AgBiOTe (P4/nmm)

The starting structure is that of BiCuSeO (P4/nmm), with Cu replaced by Ag and Se replaced by Te.

PBEsol: plane-wave DFT (VASP), gave the structure
SevenNet-l3i5: machine-learned potential, relaxed for itself

Computing times, on virtual CPUs of a shared server
Method | k-points | One run
PBEsol (VASP) | 9×9×4 | 3.9 min on 1 CPU
SevenNet-l3i5 | n/a | under 1 s on 1 CPU
One run is the wall time to compute the 8-atom cell from scratch, at fixed geometry with those k-points, plus any analysis of its bands, orbitals and charges, which differs between methods.

Spin-orbit coupling is left out of the properties listed below, though the crystal holds Bi and Te.

The crystal is tetragonal (P4/nmm). Its primitive cell in fractional coordinates:
a, b, c = 4.063, 4.063, 9.953 Å; α, β, γ = 90°, 90°, 90°
O 0.5 0.5 0
O 0 0 0
Ag 0 0 0.5
Ag 0.5 0.5 0.5
Te 0.5 0 0.7027
Te 0 0.5 0.2973
Bi 0 0.5 0.8789
Bi 0.5 0 0.1211

Property | PBEsol | SevenNet-l3i5
Band gap (eV) | 0.06 | n/a
Formation energy (eV/atom) | −0.619 | −0.593
Volume per atom (Å³) | 20.54 | 21.79
Bulk modulus (GPa) | 76 | 67
Shear modulus (GPa) | 35 | 20
Highest phonon at Γ (cm⁻¹) | 364 | 354

At 0 K, PBEsol finds no imaginary vibration at the zone centre.